HfRuGe (Ima2)

HfRuGe was derived from HfRuGe (P-62m) by relaxing it anew from a structure of space group Ima2.

The geometry is from r2SCAN (our DFT code, 500 eV cutoff) under symmetry constraints. Single-point runs followed with the hybrid HSE06 (our DFT code). Values from the machine-learned potential PET-OMat-S follow a separate relaxation.

Computing times, on virtual CPUs of a shared AMD EPYC server
Method | k-points | One run
r2SCAN (our DFT code) | 6×6×6 | 3.7 min on 2 CPUs
r2SCAN (GPAW) | 6×6×6 | not given
r2SCAN+SOC (our DFT code) | 6×6×6 | 11 min on 16 CPUs
r2SCAN-L (VASP) | 6×6×6 | not given
HSE06 (our DFT code) | 6×6×6 | 3.1 min on 16 CPUs
HSEsol (our DFT code) | 6×6×6 | 2.7 min on 16 CPUs
PET-OMat-S | n/a | under 1 s on 1 CPU
One run is the wall time to compute the 18-atom cell from scratch, at fixed geometry with those k-points, plus any analysis of its bands, orbitals and charges, which differs between methods.

HSE06 tends to make a metal's bands too wide and its moments too large, so a GGA is often nearer to measurement. The density of states is a broadened average over interpolated bands, and can be 20% or more from the value at the Fermi level itself.

The crystal is orthorhombic (Ima2). Its primitive cell in POSCAR format:
HfRuGe
1.0
-3.7235 5.7956 3.3665
3.7235 -5.7956 3.3665
3.7235 5.7956 -3.3665
Ge Ru Hf
6 6 6
Direct
0.4398 0.1611 0.7787
0.3825 0.6611 0.2213
0.0879 0.4151 0.6621
0.7529 0.4258 0.3379
0.0879 0.9258 0.1728
0.7529 0.9151 0.8272
0.6646 0.6646 0
0.6646 0.1646 0.5
0.4183 0.7631 0.5922
0.1709 0.8261 0.4078
0.4183 0.3261 0.1552
0.1709 0.2631 0.8448
0.0021 0.7504 0.7517
0.9988 0.2504 0.2483
0.8696 0.3973 0.9723
0.425 0.8973 0.0277
0.8126 0.8672 0.4454
0.4217 0.3672 0.5546

Property | Method and value
Formation energy (eV/atom) | r2SCAN gives −0.816, PET-OMat-S gives −0.748
Volume per atom (Å³) | r2SCAN gives 16.14, PET-OMat-S gives 16.41
Bulk modulus (GPa) | PET-OMat-S gives 182
Density of states within 0.4 eV of E_F (states/eV per atom) | r2SCAN gives 0.34, HSE06 gives 0.25

It has no band gap in r2SCAN, and the states at the Fermi level are mainly Ru d and Hf d. It has none in HSE06 or HSEsol either.

A sample of this composition has been made, with a cell that fits P-62m (quoted by Volkova et al., 2012).

At 0 K, PET-OMat-S finds no imaginary vibration at the zone centre.